Relaxed structures: HfZrS3Te

In HfZrS3Te, one Hf atom in 4 was replaced by V, Nb or Ta. All runs used one cell of 24 atoms, in which the atoms and the lattice relaxed.

HfZrS3Te (P3m1), relaxed in r2SCAN+D3(BJ) (VASP):
{"group": "P3m1", "cell": {"a": 3.712, "c": 12.278}, "sites": [["Hf", "1a", 0, 0, 0.4911], ["S", "1b", "1/3", "2/3", 0.1347], ["S", "1b", "1/3", "2/3", 0.6048], ["S", "1c", "2/3", "1/3", 0.3779], ["Te", "1c", "2/3", "1/3", 0.8664], ["Zr", "1a", 0, 0, 0.0251]]}

V substituting for Hf in HfZrS3Te (P3m1), 1 in 4, relaxed in r2SCAN+D3(BJ) (VASP):
{"group": "P3m1", "cell": {"a": 7.336, "c": 12.178}, "sites": [["Hf", "3d", 0.5003, 0.0005, 0.4911], ["S", "1b", "1/3", "2/3", 0.376], ["S", "1c", "2/3", "1/3", 0.1373], ["S", "1c", "2/3", "1/3", 0.6075], ["S", "3d", 0.1603, 0.3207, 0.6038], ["S", "3d", 0.1668, 0.3336, 0.1367], ["S", "3d", 0.32, 0.16, 0.3801], ["Te", "1b", "1/3", "2/3", 0.8621], ["Te", "3d", 0.3329, 0.1665, 0.8627], ["V", "1a", 0, 0, 0.4933], ["Zr", "1a", 0, 0, 0.0253], ["Zr", "3d", 0.5001, 0.0001, 0.025]]}

V substituting for Hf in HfZrS3Te (P3m1), 1 in 4, relaxed in PBE+D3(BJ) (VASP):
{"group": "P3m1", "cell": {"a": 7.23, "c": 11.946}, "sites": [["Hf", "3d", 0.5003, 0.0006, 0.4916], ["S", "1b", "1/3", "2/3", 0.3714], ["S", "1c", "2/3", "1/3", 0.1421], ["S", "1c", "2/3", "1/3", 0.6138], ["S", "3d", 0.1596, 0.3192, 0.6098], ["S", "3d", 0.1669, 0.3337, 0.1413], ["S", "3d", 0.318, 0.159, 0.3762], ["Te", "1b", "1/3", "2/3", 0.8553], ["Te", "3d", 0.3326, 0.1663, 0.8561], ["V", "1a", 0, 0, 0.4946], ["Zr", "1a", 0, 0, 0.0249], ["Zr", "3d", 0.5001, 0.0002, 0.0244]]}

Nb substituting for Hf in HfZrS3Te (P3m1), 1 in 4, relaxed in r2SCAN+D3(BJ) (VASP):
{"group": "P3m1", "cell": {"a": 7.362, "c": 12.255}, "sites": [["Hf", "3d", 0.5001, 0.0002, 0.4912], ["Nb", "1a", 0, 0, 0.4918], ["S", "1b", "1/3", "2/3", 0.3767], ["S", "1c", "2/3", "1/3", 0.136], ["S", "1c", "2/3", "1/3", 0.6064], ["S", "3d", 0.1643, 0.3286, 0.6061], ["S", "3d", 0.1668, 0.3335, 0.1359], ["S", "3d", 0.3284, 0.1642, 0.3771], ["Te", "1b", "1/3", "2/3", 0.8644], ["Te", "3d", 0.3331, 0.1665, 0.8646], ["Zr", "1a", 0, 0, 0.0252], ["Zr", "3d", 0.5, 0.0001, 0.0249]]}

Nb substituting for Hf in HfZrS3Te (P3m1), 1 in 4, relaxed in PBE+D3(BJ) (VASP):
{"group": "P3m1", "cell": {"a": 7.241, "c": 12.036}, "sites": [["Hf", "3d", 0.5001, 0.0002, 0.4917], ["Nb", "1a", 0, 0, 0.4928], ["S", "1b", "1/3", "2/3", 0.372], ["S", "1c", "2/3", "1/3", 0.141], ["S", "1c", "2/3", "1/3", 0.6127], ["S", "3d", 0.1639, 0.3277, 0.6122], ["S", "3d", 0.1668, 0.3336, 0.1409], ["S", "3d", 0.3272, 0.1636, 0.3728], ["Te", "1b", "1/3", "2/3", 0.8574], ["Te", "3d", 0.3328, 0.1664, 0.8576], ["Zr", "1a", 0, 0, 0.025], ["Zr", "3d", 0.5001, 0.0001, 0.0245]]}

Ta substituting for Hf in HfZrS3Te (P3m1), 1 in 4, relaxed in r2SCAN+D3(BJ) (VASP):
{"group": "P3m1", "cell": {"a": 7.349, "c": 12.285}, "sites": [["Hf", "3d", 0.5, 0.0001, 0.491], ["S", "1b", "1/3", "2/3", 0.3766], ["S", "1c", "2/3", "1/3", 0.1364], ["S", "1c", "2/3", "1/3", 0.6061], ["S", "3d", 0.1628, 0.3256, 0.6057], ["S", "3d", 0.1667, 0.3335, 0.1361], ["S", "3d", 0.3255, 0.1627, 0.3771], ["Ta", "1a", 0, 0, 0.4914], ["Te", "1b", "1/3", "2/3", 0.8648], ["Te", "3d", 0.3332, 0.1666, 0.865], ["Zr", "1a", 0, 0, 0.0251], ["Zr", "3d", 0.5, 0.0001, 0.025]]}

Ta substituting for Hf in HfZrS3Te (P3m1), 1 in 4, relaxed in PBE+D3(BJ) (VASP):
{"group": "P3m1", "cell": {"a": 7.234, "c": 12.072}, "sites": [["Hf", "3d", 0.5, 0.0001, 0.4915], ["S", "1b", "1/3", "2/3", 0.372], ["S", "1c", "2/3", "1/3", 0.1414], ["S", "1c", "2/3", "1/3", 0.6122], ["S", "3d", 0.1627, 0.3255, 0.6116], ["S", "3d", 0.1668, 0.3335, 0.1411], ["S", "3d", 0.3252, 0.1626, 0.3727], ["Ta", "1a", 0, 0, 0.492], ["Te", "1b", "1/3", "2/3", 0.858], ["Te", "3d", 0.333, 0.1665, 0.8582], ["Zr", "1a", 0, 0, 0.025], ["Zr", "3d", 0.5001, 0.0001, 0.0247]]}
